Crystal record: Bi2O2Se (R3m)

This crystal was modelled from Sb2O2Te (R3m; itself made from Sb2Se2Te by substitution) by replacing Sb by Bi, then replacing Te by Se.

How was it computed?
The geometry is from rev-vdW-DF2 (VASP, 520 eV cutoff) under symmetry constraints. Single-point runs followed with the hybrid HSE06@PBE (GPAW) and r2SCAN+rVV10 (VASP).

Computing times, on virtual CPUs of a shared server
Method | k-points | One run
rev-vdW-DF2 (VASP) | 8×8×8 | not given
r2SCAN+rVV10 (VASP) | 8×8×8 | not given
HSE06@PBE (GPAW) | 4×4×4 | 15 min on 2 CPUs
One run is the wall time to compute the 5-atom cell from scratch, at fixed geometry with those k-points, plus any analysis of its bands, orbitals and charges, which differs between methods.

A machine-learned potential finds that this structure, once disturbed, distorts and gains at least 44 meV per atom. Spin-orbit coupling is left out of the properties listed below, though the crystal holds Bi.

Where are the atoms?
data_Bi2O2Se
_symmetry_space_group_name_H-M 'R3m'
_symmetry_Int_Tables_number 160
_cell_length_a 3.794
_cell_length_b 3.794
_cell_length_c 24.226
_cell_angle_alpha 90
_cell_angle_beta 90
_cell_angle_gamma 120
loop_
_atom_site_label
_atom_site_fract_x
_atom_site_fract_y
_atom_site_fract_z
O1 0 0 0.9996
O2 0 0 0.7614
Bi1 0 0 0.399
Bi2 0 0 0.6086
Se1 0 0 0.2023

What does the calculation predict?
Property | rev-vdW-DF2 | HSE06@PBE | r2SCAN+rVV10
Band gap (eV) | 1.21 | 1.73 | 1.45
Formation energy (eV/atom) | −0.853 | n/a | n/a
Volume per atom (Å³) | 20.13 | n/a | n/a
Harmonic-mean electron mass (m_e) | 0.330 | n/a | 0.363

In rev-vdW-DF2 the gap is direct; the valence edge is mainly Se p; the conduction edge is mainly Bi p and O p.

What has been measured?
A sample of this composition has been made, with a cell that fits I4/mmm (quoted by Cheng et al., 2018).

What is known of its stability?
At 0 K, rev-vdW-DF2 finds it unstable, with imaginary vibration at the zone centre (down to 30i cm⁻¹).